Relaxed structures: Ti4SnC2Se

Films of Ti4SnC2Se with (11-20) faces were cut to different thicknesses. Each has the bulk's composition, and bare surfaces. Indices refer to the conventional cell of the ordered crystal (P-6m2). The in-plane lattice was held at the bulk's, and all atoms relaxed.

Ti4SnC2Se (P-6m2), relaxed in r2SCAN+rVV10:
{"group": "P-6m2", "cell": {"a": 3.207, "c": 12.639}, "sites": [["C", "2h", "1/3", "2/3", 0.2675], ["Se", "1b", 0, 0, 0.5], ["Sn", "1e", "2/3", "1/3", 0], ["Ti", "2g", 0, 0, 0.1821], ["Ti", "2i", "2/3", "1/3", 0.3558]]}

The (11-20) surface of Ti4SnC2Se (P-6m2), 4.8 Å film, relaxed in r2SCAN:
24
Lattice="12.6741 0 0 0 5.5688 0 0 0 16.1817" pbc="T T F"
Se 6.337 1.191 5.902
Sn 0 2.474 6.527
Ti 4.542 2.936 6.623
Ti 8.132 2.936 6.623
C 3.466 4.654 6.616
C 9.208 4.654 6.616
Ti 2.367 0.765 6.718
Ti 10.307 0.765 6.718
Ti 4.629 0.073 8.091
Ti 8.045 0.073 8.091
C 3.495 1.88 8.091
C 9.179 1.88 8.091
Ti 2.325 3.711 8.091
Ti 10.349 3.711 8.091
Se 6.337 3.821 8.091
Sn 0 5.356 8.091
Ti 2.367 0.765 9.463
Ti 10.307 0.765 9.463
Ti 4.542 2.936 9.559
Ti 8.132 2.936 9.559
C 3.466 4.654 9.565
C 9.208 4.654 9.565
Sn 0 2.474 9.655
Se 6.337 1.191 10.28

The (11-20) surface of Ti4SnC2Se (P-6m2), 4.8 Å film, relaxed in PBEsol:
24
Lattice="12.5973 0 0 0 5.5108 0 0 0 16.1817" pbc="T T F"
Se 6.299 1.11 5.994
Sn 0 2.495 6.542
Ti 4.516 2.891 6.625
Ti 8.081 2.891 6.625
C 3.453 4.613 6.622
C 9.145 4.613 6.622
Ti 2.356 0.768 6.72
Ti 10.241 0.768 6.72
Ti 4.624 0.083 8.091
Ti 7.974 0.083 8.091
C 3.468 1.864 8.091
C 9.13 1.864 8.091
Ti 2.324 3.68 8.091
Se 6.299 3.747 8.091
Ti 10.274 3.68 8.091
Sn 0 5.324 8.091
Ti 2.356 0.768 9.461
Ti 10.241 0.768 9.461
Sn 0 2.495 9.639
Ti 4.516 2.891 9.556
Ti 8.081 2.891 9.556
C 3.453 4.613 9.56
C 9.145 4.613 9.56
Se 6.299 1.11 10.188

The (11-20) surface of Ti4SnC2Se (P-6m2), 4.8 Å film, relaxed in r2SCAN+rVV10:
24
Lattice="12.6396 0 0 0 5.5538 0 0 0 16.1817" pbc="T T F"
Se 6.32 1.166 5.922
Sn 0 2.48 6.532
Ti 4.529 2.925 6.619
Ti 8.11 2.925 6.619
C 3.458 4.643 6.616
C 9.182 4.643 6.616
Ti 2.359 0.768 6.716
Ti 10.281 0.768 6.716
Ti 4.623 0.076 8.091
Ti 8.017 0.076 8.091
C 3.485 1.876 8.091
C 9.155 1.876 8.091
Ti 2.317 3.702 8.091
Ti 10.323 3.702 8.091
Se 6.32 3.801 8.091
Sn 0 5.347 8.091
Ti 2.359 0.768 9.466
Ti 10.281 0.768 9.466
Sn 0 2.48 9.65
Ti 4.529 2.925 9.563
Ti 8.11 2.925 9.563
C 3.458 4.643 9.565
C 9.182 4.643 9.565
Se 6.32 1.166 10.259

The (11-20) surface of Ti4SnC2Se (P-6m2), 6.4 Å film, relaxed in r2SCAN:
32
Lattice="12.6741 0 0 0 5.5688 0 0 0 17.7725" pbc="T T F"
Se 6.337 1.23 5.845
Sn 0 2.534 6.509
Ti 4.511 2.929 6.61
Ti 8.163 2.929 6.61
C 3.417 4.632 6.634
C 9.257 4.632 6.634
Ti 2.333 0.764 6.678
Ti 10.341 0.764 6.678
Sn 0 5.381 7.908
C 3.446 1.878 8.048
C 9.228 1.878 8.048
Ti 4.548 0.043 8.091
Ti 8.126 0.043 8.091
Ti 2.316 3.705 8.125
Ti 10.358 3.705 8.125
Se 6.337 3.79 8.056
Ti 2.316 0.921 9.647
Ti 10.358 0.921 9.647
Se 6.337 1.006 9.716
Ti 4.548 2.828 9.682
Ti 8.126 2.828 9.682
C 3.446 4.662 9.724
C 9.228 4.662 9.724
Sn 0 2.597 9.864
C 3.417 1.848 11.138
C 9.257 1.848 11.138
Ti 2.333 3.548 11.095
Ti 10.341 3.548 11.095
Ti 4.511 0.145 11.162
Ti 8.163 0.145 11.162
Sn 0 5.318 11.264
Se 6.337 4.014 11.928

The (11-20) surface of Ti4SnC2Se (P-6m2), 6.4 Å film, relaxed in PBEsol:
32
Lattice="12.5973 0 0 0 5.5108 0 0 0 17.7725" pbc="T T F"
Se 6.299 1.119 5.999
Sn 0 2.548 6.553
Ti 4.492 2.89 6.643
Ti 8.105 2.89 6.643
C 3.392 4.586 6.641
C 9.205 4.586 6.641
Ti 2.314 0.763 6.697
Ti 10.283 0.763 6.697
Sn 0 5.347 7.949
Ti 4.542 0.054 8.077
Ti 8.056 0.054 8.077
C 3.422 1.866 8.065
C 9.175 1.866 8.065
Ti 2.307 3.672 8.133
Se 6.299 3.735 8.073
Ti 10.29 3.672 8.133
Ti 2.307 0.917 9.639
Ti 10.29 0.917 9.639
Se 6.299 0.98 9.7
Ti 4.542 2.809 9.695
Ti 8.056 2.809 9.695
C 3.422 4.622 9.707
C 9.175 4.622 9.707
Sn 0 2.592 9.823
Ti 4.492 0.135 11.13
Ti 8.105 0.135 11.13
C 3.392 1.831 11.131
C 9.205 1.831 11.131
Ti 2.314 3.519 11.075
Ti 10.283 3.519 11.075
Sn 0 5.304 11.22
Se 6.299 3.874 11.774

The (11-20) surface of Ti4SnC2Se (P-6m2), 6.4 Å film, relaxed in r2SCAN+rVV10:
32
Lattice="12.6396 0 0 0 5.5538 0 0 0 17.7725" pbc="T T F"
Se 6.32 1.187 5.89
Sn 0 2.543 6.511
Ti 4.496 2.916 6.609
Ti 8.144 2.916 6.609
C 3.406 4.621 6.634
C 9.233 4.621 6.634
Ti 2.323 0.767 6.674
Ti 10.317 0.767 6.674
Sn 0 5.38 7.924
Ti 4.543 0.047 8.084
Ti 8.097 0.047 8.084
C 3.436 1.875 8.053
C 9.204 1.875 8.053
Ti 2.308 3.697 8.125
Ti 10.332 3.697 8.125
Se 6.32 3.772 8.055
Ti 2.308 0.92 9.647
Ti 10.332 0.92 9.647
Se 6.32 0.995 9.717
Ti 4.543 2.824 9.689
Ti 8.097 2.824 9.689
C 3.436 4.652 9.72
C 9.204 4.652 9.72
Sn 0 2.603 9.849
C 3.406 1.844 11.139
C 9.233 1.844 11.139
Ti 2.323 3.544 11.098
Ti 10.317 3.544 11.098
Ti 4.496 0.139 11.163
Ti 8.144 0.139 11.163
Sn 0 5.32 11.261
Se 6.32 3.963 11.882

The (11-20) surface of Ti4SnC2Se (P-6m2), 8.0 Å film, relaxed in r2SCAN:
40
Lattice="12.6741 0 0 0 5.5688 0 0 0 19.3634" pbc="T T F"
Se 6.337 1.203 5.864
Sn 0 2.538 6.379
Ti 4.491 2.911 6.616
Ti 8.183 2.911 6.616
C 3.409 4.632 6.646
C 9.265 4.632 6.646
Ti 2.317 0.78 6.682
Ti 10.357 0.78 6.682
Se 6.337 3.773 8.011
Sn 0 5.457 7.959
Ti 4.55 0.037 8.061
Ti 8.124 0.037 8.061
C 3.42 1.867 8.068
C 9.254 1.867 8.068
Ti 2.282 3.703 8.097
Ti 10.392 3.703 8.097
Ti 2.326 0.911 9.682
Ti 10.348 0.911 9.682
Se 6.337 0.983 9.682
Sn 0 2.688 9.682
Ti 4.509 2.808 9.682
Ti 8.165 2.808 9.682
C 3.422 4.661 9.682
C 9.252 4.661 9.682
Ti 4.55 0.037 11.302
Ti 8.124 0.037 11.302
C 3.42 1.867 11.295
C 9.254 1.867 11.295
Ti 2.282 3.703 11.266
Ti 10.392 3.703 11.266
Se 6.337 3.773 11.352
Sn 0 5.457 11.404
Ti 2.317 0.78 12.681
Ti 10.357 0.78 12.681
Ti 4.491 2.911 12.748
Ti 8.183 2.911 12.748
C 3.409 4.632 12.718
C 9.265 4.632 12.718
Sn 0 2.538 12.984
Se 6.337 1.203 13.499

The (11-20) surface of Ti4SnC2Se (P-6m2), 8.0 Å film, relaxed in PBEsol:
40
Lattice="12.5973 0 0 0 5.5108 0 0 0 19.3634" pbc="T T F"
Se 6.299 1.108 6.004
Sn 0 2.554 6.423
Ti 4.467 2.869 6.649
Ti 8.13 2.869 6.649
Ti 2.302 0.785 6.702
Ti 10.295 0.785 6.702
C 3.384 4.586 6.663
C 9.213 4.586 6.663
Se 6.299 3.717 8.038
Sn 0 5.411 7.978
Ti 4.541 0.042 8.065
Ti 8.057 0.042 8.065
C 3.393 1.85 8.091
C 9.205 1.85 8.091
Ti 2.276 3.671 8.117
Ti 10.322 3.671 8.117
Ti 2.314 0.901 9.682
Ti 10.284 0.901 9.682
Se 6.299 0.966 9.682
Sn 0 2.67 9.682
Ti 4.494 2.781 9.682
Ti 8.103 2.781 9.682
C 3.407 4.618 9.682
C 9.19 4.618 9.682
Ti 2.276 3.671 11.247
Ti 10.322 3.671 11.247
Ti 4.541 0.042 11.298
Ti 8.057 0.042 11.298
C 3.393 1.85 11.272
C 9.205 1.85 11.272
Se 6.299 3.717 11.325
Sn 0 5.411 11.385
Ti 2.302 0.785 12.661
Ti 10.295 0.785 12.661
Ti 4.467 2.869 12.714
Ti 8.13 2.869 12.714
C 3.384 4.586 12.7
C 9.213 4.586 12.7
Sn 0 2.554 12.94
Se 6.299 1.108 13.36

The (11-20) surface of Ti4SnC2Se (P-6m2), 8.0 Å film, relaxed in r2SCAN+rVV10:
40
Lattice="12.6396 0 0 0 5.5538 0 0 0 19.3634" pbc="T T F"
Se 6.32 1.165 5.902
Sn 0 2.548 6.392
Ti 4.475 2.897 6.615
Ti 8.164 2.897 6.615
C 3.397 4.621 6.647
C 9.242 4.621 6.647
Ti 2.308 0.784 6.679
Ti 10.332 0.784 6.679
Se 6.32 3.755 8.014
Sn 0 5.452 7.969
Ti 4.544 0.039 8.057
Ti 8.096 0.039 8.057
C 3.409 1.863 8.073
C 9.231 1.863 8.073
Ti 2.273 3.696 8.101
Ti 10.366 3.696 8.101
Ti 2.318 0.909 9.682
Ti 10.322 0.909 9.682
Se 6.32 0.977 9.682
Sn 0 2.686 9.682
Ti 4.501 2.801 9.682
Ti 8.139 2.801 9.682
C 3.415 4.651 9.682
C 9.225 4.651 9.682
Ti 4.544 0.039 11.306
Ti 8.096 0.039 11.306
C 3.409 1.863 11.291
C 9.231 1.863 11.291
Ti 2.273 3.696 11.262
Ti 10.366 3.696 11.262
Se 6.32 3.755 11.349
Sn 0 5.452 11.394
Ti 2.308 0.784 12.685
Ti 10.332 0.784 12.685
Ti 4.475 2.897 12.748
Ti 8.164 2.897 12.748
C 3.397 4.621 12.716
C 9.242 4.621 12.716
Sn 0 2.548 12.971
Se 6.32 1.165 13.461
